Ti3SnO (Pm-3m)

The starting structure is a calculated one from the Open Quantum Materials Database.

PBEsol: plane-wave DFT (our DFT code), gave the structure
HSE06: hybrid DFT (our DFT code), at the PBEsol geometry
SevenNet-0: machine-learned potential, relaxed for itself
r2SCAN: meta-GGA DFT (VASP), relaxed for itself

Computing times, on virtual CPUs of a shared AMD EPYC server
Method | k-points | One run
PBEsol (our DFT code) | 9×9×9 | 18 s on 1 CPU
r2SCAN (VASP) | 9×9×9 | not given
MS-B86bl (VASP) | 9×9×9 | not given
HSE06 (our DFT code) | 7×7×7 | 31 s on 4 CPUs
SevenNet-0 | n/a | under 1 s on 1 CPU
PBEsol+DMFT (w2dynamics) | 16×16×16 | not given
One run is the wall time to compute the 5-atom cell from scratch, at fixed geometry with those k-points, plus any analysis of its bands, orbitals and charges, which differs between methods. DMFT's k-points and times are for primitive cells, which can have fewer atoms, and one run covers its bands and all the iterations of its loop.

A machine-learned potential finds that this structure, once disturbed, distorts and gains at least 14 meV per atom. HSE06 tends to make a metal's bands too wide and its moments too large, so a GGA is often nearer to measurement. The density of states is a broadened average over interpolated bands, and can be 20% or more from the value at the Fermi level itself. Bulk Ti3SnO was computed with parallel spins. At its relaxed geometry under PBEsol, the lower of two antiparallel starts ends within 15 meV per magnetic atom, so the true order is left open.

The crystal is cubic (Pm-3m). Its primitive cell in JSON:
{"lattice_angstrom": [[4.1567, 0.0, 0.0], [0.0, 4.1567, 0.0], [0.0, 0.0, 4.1567]], "species": ["O", "Ti", "Ti", "Ti", "Sn"], "fractional": [[0.5, 0.5, 0.5], [0.0, 0.5, 0.5], [0.5, 0.0, 0.5], [0.5, 0.5, 0.0], [0.0, 0.0, 0.0]]}

Property | PBEsol | HSE06 | SevenNet-0 | r2SCAN
Formation energy (eV/atom) | −1.277 | n/a | −1.339 | n/a
Spin moment per atom (μB) | 0.38 | 0.84 | n/a | 0.68
Volume per atom (Å³) | 14.36 | n/a | 14.76 | n/a
Bulk modulus (GPa) | 155 | n/a | 137 | n/a
Density of states at E_F (states/eV per atom) | 1.27 | 0.46 | n/a | 0.74
Shear modulus (GPa) | 34 | n/a | 38 | n/a

It has no band gap in PBEsol, and the states at the Fermi level are mainly Ti d. It has none in HSE06 either. RPA@PBEsol in the program VASP has no result, as its orbitals don't keep the cell's spin state. Dynamical mean-field theory (PBEsol+DMFT in w2dynamics; U = 4.6 eV and J = 0.57 eV on Ti d; a static U of 8 eV on O p) describes the paramagnet at 600 K. Such results depend on U and J, and some true Mott insulators stay metals. The paramagnet is a Fermi liquid. It has a mass enhancement of 1.6 and no large unscreened d moment.

At 0 K, PBEsol finds no imaginary vibration at the zone centre.